Relaxed structures: CdZn4Te5

Hydrostatic pressure was applied to CdZn4Te5. The atoms and the lattice relaxed at each pressure.

CdZn4Te5 (I-4m2), at 2 GPa, relaxed in PBEsol (VASP):
{"group": "I-4m2", "cell": {"a": 4.289, "c": 30.497}, "sites": [["Cd", "2b", 0, 0, 0.5], ["Te", "2c", 0, 0.5, 0.25], ["Te", "4f", 0, 0.5, 0.0566], ["Te", "4f", 0, 0.5, 0.6532], ["Zn", "4e", 0, 0, 0.1047], ["Zn", "4e", 0, 0, 0.2984]]}

CdZn4Te5 (I-4m2), at 4 GPa, relaxed in PBEsol (VASP):
{"group": "I-4m2", "cell": {"a": 4.242, "c": 30.195}, "sites": [["Cd", "2b", 0, 0, 0.5], ["Te", "2c", 0, 0.5, 0.25], ["Te", "4f", 0, 0.5, 0.0567], ["Te", "4f", 0, 0.5, 0.6532], ["Zn", "4e", 0, 0, 0.1048], ["Zn", "4e", 0, 0, 0.2984]]}

CdZn4Te5 (I-4m2), at 6 GPa, relaxed in PBEsol (VASP):
{"group": "I-4m2", "cell": {"a": 4.201, "c": 29.925}, "sites": [["Cd", "2b", 0, 0, 0.5], ["Te", "2c", 0, 0.5, 0.25], ["Te", "4f", 0, 0.5, 0.0568], ["Te", "4f", 0, 0.5, 0.6532], ["Zn", "4e", 0, 0, 0.1048], ["Zn", "4e", 0, 0, 0.2984]]}
